Computed properties of Fe6CoNiB8 (Pm)

This crystal was modelled from Fe3NiB4 (Pmn21; itself made from FeB by substitution) by replacing 50% of the Ni by Co in an ordered pattern.

PBEsol: plane-wave DFT (VASP), gave the structure
MACE-MPA-0: machine-learned potential, relaxed for itself
r2SCAN+rVV10: meta-GGA DFT (VASP), at the PBEsol geometry

Computing times, on virtual CPUs of a shared server
Method | k-points | One run
PBEsol (VASP) | 11×3×8 | 3.3 min on 16 CPUs
r2SCAN+rVV10 (VASP) | 11×3×8 | 28 min on 16 CPUs
MACE-MPA-0 | n/a | under 1 s on 1 CPU
One run is the wall time to compute the 16-atom cell from scratch, at fixed geometry with those k-points, plus any analysis of its bands, orbitals and charges, which differs between methods.

Bulk Fe6CoNiB8 was computed with parallel spins. At its relaxed geometry under PBEsol, the lower of two antiparallel starts ends within 15 meV per magnetic atom, so the true order is left open.

Property | Method and value
Formation energy (eV/atom) | PBEsol gives −0.438, MACE-MPA-0 gives −0.353
Spin moment per atom (μB) | PBEsol gives 0.35, r2SCAN+rVV10 gives 0.54
Volume per atom (Å³) | PBEsol gives 7.70, MACE-MPA-0 gives 7.79
Bulk modulus (GPa) | MACE-MPA-0 gives 250

It has no band gap in PBEsol, and the states at the Fermi level are mainly Fe d.

At 0 K, MACE-MPA-0 finds no imaginary vibration in a supercell of 64 atoms.

The crystal is monoclinic (Pm). Its primitive cell in fractional coordinates:
a, b, c = 2.952, 10.592, 3.94 Å; α, β, γ = 90.45°, 90°, 90°
B 0 0.8542 0.8758
B 0.5 0.394 0.1199
B 0.5 0.6429 0.3799
B 0 0.6087 0.6237
B 0 0.359 0.8802
B 0.5 0.8896 0.1183
B 0.5 0.1424 0.3779
B 0 0.1089 0.6231
Fe 0 0.7867 0.3756
Fe 0.5 0.4652 0.6221
Fe 0 0.5366 0.1227
Fe 0.5 0.965 0.6234
Fe 0.5 0.2126 0.8768
Fe 0 0.0341 0.1237
Co 0.5 0.7123 0.8772
Ni 0 0.2877 0.3795